Crystal record: Ti2NbN3 (Immm)

The starting structure is that of TiN (Fm-3m), with 1/3 of the Ti replaced by Nb in one ordered arrangement.

Method
The geometry is from PBE (VASP, 520 eV cutoff) under symmetry constraints. Values from the machine-learned potential MACE-MPA-0 follow a separate relaxation.

Computing times, on virtual CPUs of a shared server
Method | k-points | One run
PBE (VASP) | 13×13×13 | 3.7 min on 2 CPUs
MACE-MPA-0 | n/a | under 1 s on 1 CPU
One run is the wall time to compute the 6-atom cell from scratch, at fixed geometry with those k-points, plus any analysis of its bands, orbitals and charges, which differs between methods.

The density of states is a broadened average over interpolated bands, and can be 20% or more from the value at the Fermi level itself.

Structure
The crystal is orthorhombic (Immm). Its primitive cell in JSON:
{"lattice_angstrom": [[-3.0408, 0.0, 0.0], [0.0, 4.3112, 0.0], [-1.5204, -2.1556, -4.5807]], "species": ["N", "N", "N", "Ti", "Ti", "Nb"], "fractional": [[0.1739, 0.3261, 0.6521], [0.8261, 0.6739, 0.3479], [0.5, 0.0, 0.0], [0.1653, 0.8347, 0.6695], [0.8347, 0.1653, 0.3305], [0.5, 0.5, 0.0]]}

Properties
Formation energy (eV/atom): PBE gives −1.502, MACE-MPA-0 gives −1.509
Volume per atom (Å³): PBE gives 10.01, MACE-MPA-0 gives 9.98
Bulk modulus (GPa): MACE-MPA-0 gives 268
Density of states at E_F (states/eV per atom): PBE gives 0.44

It has no band gap in PBE, and the states at the Fermi level are mainly Ti d and Nb d.

Stability
At 0 K, MACE-MPA-0 finds no imaginary vibration in a supercell of 48 atoms.